Computed properties of FeZrO3 (R-3)

FeZrO3 was derived from MnZrO3 (R-3) by replacing Mn by Fe.

The geometry is from PBEsol (VASP, 520 eV cutoff) under symmetry constraints. Values from the machine-learned potential SevenNet-0 follow a separate relaxation.

Computing times, on virtual CPUs of a shared server
Method | k-points | One run
PBEsol (VASP) | 7×7×7 | 3.1 min on 4 CPUs
SevenNet-0 | n/a | under 1 s on 1 CPU
One run is the wall time to compute the 10-atom cell from scratch, at fixed geometry with those k-points, plus any analysis of its bands, orbitals and charges, which differs between methods.

Bulk FeZrO3 was computed with one antiparallel order, which can lower its symmetry. At its relaxed geometry under PBEsol, the parallel order ends about 125 meV per magnetic atom lower, so the moment, gap and stability given are not the ground state's.

The crystal is trigonal (R-3). Its primitive cell in extended XYZ format, in Å:
10
Lattice="3.1074 0 -4.5758 -1.5537 -2.6911 -4.5758 -1.5537 2.6911 -4.5758" pbc="T T T"
O -1.566 -1.038 -8.01
O 1.682 -0.837 -8.01
O -0.116 1.875 -8.01
O 0.116 -1.875 -5.717
O -1.682 0.837 -5.717
O 1.566 1.038 -5.717
Fe 0 0 -4.821
Fe 0 0 -8.906
Zr 0 0 -11.72
Zr 0 0 -2.008

Zr has 6 O at 2.05 to 2.18 Å; Fe has 6 O at 2.08 to 2.16 Å.

Property | Method and value
Band gap (eV) | PBEsol gives 0.12
Formation energy (eV/atom) | PBEsol gives −2.354
Volume per atom (Å³) | PBEsol gives 11.48, SevenNet-0 gives 12.50
Bulk modulus (GPa) | SevenNet-0 gives 129

The PBEsol gap is so narrow that the bands may be crossed or inverted.

At 0 K, SevenNet-0 finds no imaginary vibration in a supercell of 80 atoms.